Relaxed structures: ZrTiSi2

One point defect at a time was put into ZrTiSi2: Si vacancy (next to 2 Si, 4 Ti and 3 Zr); Si vacancy (next to 2 Si, 3 Ti and 4 Zr). The perfect cell has 32 atoms. Its lattice was held, and the atoms relaxed.

A neutral Si vacancy (next to 2 Si, 4 Ti and 3 Zr) in ZrTiSi2 (Pmn21), 32-atom cell, relaxed in PBEsol (Quantum ESPRESSO):
31
Lattice="0 6.6956 5.1372 0 -6.6956 5.1372 7.3978 0 5.1372" pbc="T T T"
Ti 0 0.48 1.868
Si 0 -1.822 3.301
Si 0 -5.397 4.41
Si 3.686 1.297 4.429
Ti 1.853 -0.492 4.483
Ti 5.555 -0.483 4.486
Zr 3.706 -2.856 5.803
Zr 0 -2.831 5.795
Si 1.779 1.82 5.799
Zr 3.692 3.839 5.804
Zr 0 3.863 5.796
Si 1.845 -4.834 5.865
Si 5.553 1.862 5.865
Si 1.853 -1.278 6.983
Si 5.544 -1.28 6.976
Si 1.854 5.415 6.976
Ti 0 0.491 7.09
Ti 3.704 0.505 7.067
Zr 5.545 -3.852 8.345
Zr 1.853 2.844 8.345
Zr 1.846 -3.857 8.368
Si 0 -1.883 8.448
Si 3.693 -1.866 8.446
Zr 5.552 2.839 8.368
Si 3.705 4.829 8.446
Ti 1.843 -0.483 9.623
Ti 5.545 -0.492 9.62
Si 3.711 1.297 9.566
Si 5.619 1.82 10.936
Si 5.545 -1.278 12.121
Ti 3.694 0.505 12.204

A neutral Si vacancy (next to 2 Si, 3 Ti and 4 Zr) in ZrTiSi2 (Pmn21), 32-atom cell, relaxed in PBEsol (Quantum ESPRESSO):
31
Lattice="0 6.6956 5.1372 0 -6.6956 5.1372 7.3978 0 5.1372" pbc="T T T"
Si 0.01 1.275 4.406
Si 3.689 1.275 4.406
Si 0.057 -5.387 4.49
Ti 1.849 -0.504 4.488
Ti 5.558 -0.488 4.472
Zr 3.721 -2.835 5.786
Si 5.551 1.851 5.847
Zr 0.016 3.837 5.788
Zr 3.682 3.837 5.788
Si 1.849 1.845 5.875
Si 1.849 -1.312 6.97
Si 5.551 -1.276 6.96
Ti 7.377 0.496 7.045
Si 1.849 5.464 6.961
Ti 0.001 0.49 7.068
Ti 3.698 0.49 7.068
Zr 1.849 -3.864 8.326
Zr 5.549 -3.864 8.351
Si 3.7 -1.865 8.431
Si 7.394 -1.849 8.422
Zr 5.548 2.832 8.351
Zr 1.849 2.853 8.386
Si 3.703 4.847 8.422
Ti 1.849 -0.508 9.621
Ti 5.538 -0.488 9.609
Si 3.642 1.309 9.628
Zr 7.376 -2.835 10.923
Si 5.546 1.851 10.984
Si 5.546 -1.276 12.097
Ti 3.72 0.496 12.183
Si 7.397 -1.865 13.568
